Trigonal PbSrAsBr from first principles

PbSrAsBr was built from BaSrPBr (R3m) by replacing Ba by Pb, then replacing P by As.

Method
The geometry is from r2SCAN+rVV10 (VASP, 520 eV cutoff) under symmetry constraints. Single-point runs followed with the hybrid HSE06 (VASP). Values from rev-vdW-DF2 (VASP) follow a separate relaxation.

Computing times, on virtual CPUs of a shared AMD EPYC server
Method | k-points | One run
r2SCAN+rVV10 (VASP) | 8×8×8 | 3.8 min on 2 CPUs
rev-vdW-DF2 (VASP) | 8×8×8 | 2.3 min on 1 CPU
HSE06 (VASP) | 5×5×5 | 4.8 min on 16 CPUs
RPA@r2SCAN (VASP) | n/a | 1.8 h on 16 CPUs
One run is the wall time to compute the 4-atom cell from scratch, at fixed geometry with those k-points, plus any analysis of its bands, orbitals and charges, which differs between methods. The RPA's time for a cell covers about twenty starts of its program, on the primitive cell and several k-meshes, which count as one run.

Spin-orbit coupling is left out of the properties listed below, though the crystal holds Pb. The formation energy's elemental references include the Br2 molecule. Optical values are for the mean permittivity over polarisations, from direct transitions, broadened by 0.1 eV or more, and lack excitons, local fields and phonons. They have a k-mesh of their own (16×16×16), which can leave them a few per cent off. For HSE06 they come from the transitions of r2SCAN+rVV10, all moved by the difference between the direct gaps, which can jump by a few tenths of an eV where that gap changes its k-point or its bands. The onset of absorption is not the band gap. In tests on known crystals, it was typically 23% too low in PBEsol and 8% too low in r2SCAN, but 9% too high with the hybrid HSE06. In tests on transparent crystals, the index at 589 nm was typically 11% too high in PBEsol and 6% too high in r2SCAN, and 3 or 4% off with the hybrid HSE06.

Structure
data_PbSrAsBr
_symmetry_space_group_name_H-M 'R3m'
_symmetry_Int_Tables_number 160
_cell_length_a 4.342
_cell_length_b 4.342
_cell_length_c 23.659
_cell_angle_alpha 90
_cell_angle_beta 90
_cell_angle_gamma 120
loop_
_atom_site_label
_atom_site_fract_x
_atom_site_fract_y
_atom_site_fract_z
As1 0 0 0.7359
Br1 0 0 0.2226
Sr1 0 0 0.4793
Pb1 0 0 0.0071

Sr has 3 As at 3.10 and 3 Br at 3.09 Å.

Properties
Property | r2SCAN+rVV10 | HSE06 | rev-vdW-DF2
Band gap (eV) | 1.50 | 1.74 | 1.21
Formation energy (eV/atom) | −1.387 | n/a | −1.236
Volume per atom (Å³) | 32.18 | n/a | 32.32
Onset of strong absorption (10 per μm), in eV | 2.30 | 2.50 | 1.93
Reflectance at 589 nm (%) | 29.8 | 27.2 | 32.9
Refractive index at 589 nm | 3.38 | 3.18 | 3.58

In r2SCAN+rVV10 the gap is indirect; the conduction edge is mainly Pb p.

Stability
At 0 K, rev-vdW-DF2 finds no imaginary vibration at the zone centre. The RPA's numerical error is about 5 meV per atom in a crystal with a clear gap and 15 in one without, or at times three times that, so it doesn't resolve smaller differences. In RPA@r2SCAN (VASP), at the r2SCAN+rVV10 geometry, this crystal's formation energy from the elements is −1.302 eV/atom.